Relaxed structures: CoNi3Si8

One point defect at a time was put into CoNi3Si8: Si vacancy (next to 4 Ni); Ni vacancy (site 2 of 2); N interstitial. The perfect cell has 24 atoms. Its lattice was held, and the atoms relaxed.

CoNi3Si8 (Cmmm), relaxed in PBEsol:
{"group": "Cmmm", "cell": {"a": 7.568, "b": 10.698, "c": 3.789}, "sites": [["Co", "2b", 0, 0.5, 0], ["Ni", "2a", 0, 0, 0], ["Ni", "4f", 0.25, 0.25, 0.5], ["Si", "4j", 0, 0.126, 0.5], ["Si", "4j", 0, 0.378, 0.5], ["Si", "8p", 0.2459, 0.3759, 0]]}

A neutral Si vacancy (next to 4 Ni) in CoNi3Si8 (Cmmm), 24-atom cell, relaxed in PBEsol:
23
Lattice="-3.7842 5.3492 -3.7893 3.7842 -5.3492 -3.7893 -3.7842 -5.3492 -3.7893" pbc="T T T"
Ni -3.784 -5.328 -11.331
Si -3.784 -3.994 -9.473
Ni -5.658 -2.691 -9.473
Ni -1.91 -2.691 -9.473
Ni -3.784 -5.328 -7.615
Si -1.863 -4.021 -7.579
Si -5.679 -1.324 -7.609
Si -1.889 -1.324 -7.609
Co -3.784 -0.003 -7.578
Si -1.895 -6.673 -7.548
Si 0 -6.656 -5.684
Si -3.784 -4.06 -5.684
Si 0 -4.049 -5.684
Ni -5.666 -2.673 -5.684
Ni -1.902 -2.673 -5.684
Si 0 -1.351 -5.684
Si -3.784 -1.305 -5.684
Si -3.784 1.34 -5.684
Si -1.863 -4.021 -3.789
Si 1.863 -4.021 -3.789
Si -1.889 -1.324 -3.759
Co -3.784 -0.003 -3.79
Si -1.921 1.329 -3.789

A neutral Ni vacancy (site 2 of 2) in CoNi3Si8 (Cmmm), 24-atom cell, relaxed in PBEsol:
23
Lattice="-3.7842 5.3492 -3.7893 3.7842 -5.3492 -3.7893 -3.7842 -5.3492 -3.7893" pbc="T T T"
Si -3.739 -3.872 -9.395
Si -1.847 -4.044 -7.663
Si -1.893 -6.701 -7.552
Si -1.893 -1.3 -7.649
Co -3.797 0.004 -7.565
Ni 0.034 -10.56 -7.491
Co 0.031 -5.457 -7.535
Si -5.69 -1.293 -7.549
Ni -1.875 -2.683 -5.811
Si -0.004 -4.067 -5.692
Si -3.785 -3.99 -5.676
Ni 1.871 -2.677 -5.678
Si -3.782 -1.34 -5.689
Si -0.009 -1.322 -5.683
Si -0.028 -6.723 -5.634
Si -3.855 1.279 -5.637
Ni -2.033 2.692 -5.632
Si 1.84 -3.989 -3.752
Si -1.833 -3.919 -3.76
Si -1.898 -1.431 -3.764
Ni -0.021 -0.016 -3.761
Si -1.941 1.304 -3.77
Si -0.148 -1.352 -1.826

A neutral N interstitial in CoNi3Si8 (Cmmm), 24-atom cell, relaxed in PBEsol:
25
Lattice="-3.7842 5.3492 -3.7893 3.7842 -5.3492 -3.7893 -3.7842 -5.3492 -3.7893" pbc="T T T"
Si -3.792 -3.872 -9.708
N -2.802 -4.661 -8.595
Si -1.673 -3.937 -7.563
Si -2 -1.344 -7.573
Co -0.024 -5.384 -7.483
Si -5.711 -1.338 -7.469
Co -3.854 -0.004 -7.504
Ni -0.099 -0.039 -7.55
Si -1.888 -6.734 -7.448
Si -3.903 -4.086 -5.674
Ni -2.046 -2.762 -5.734
Si -0.13 -1.412 -5.654
Si 0.006 -6.661 -5.603
Si -0.05 -4.058 -5.61
Ni 1.794 -2.669 -5.581
Si -3.891 -1.316 -5.617
Si -3.766 1.292 -5.624
Ni -1.844 2.6 -5.535
Si -2.026 -1.388 -3.868
Si -1.917 -4.034 -3.803
Si 1.79 -4.037 -3.733
Si -1.927 1.25 -3.679
Ni -0.147 -0.27 -3.643
Ni -1.811 -2.572 -1.965
Si 0.084 -1.405 -1.778
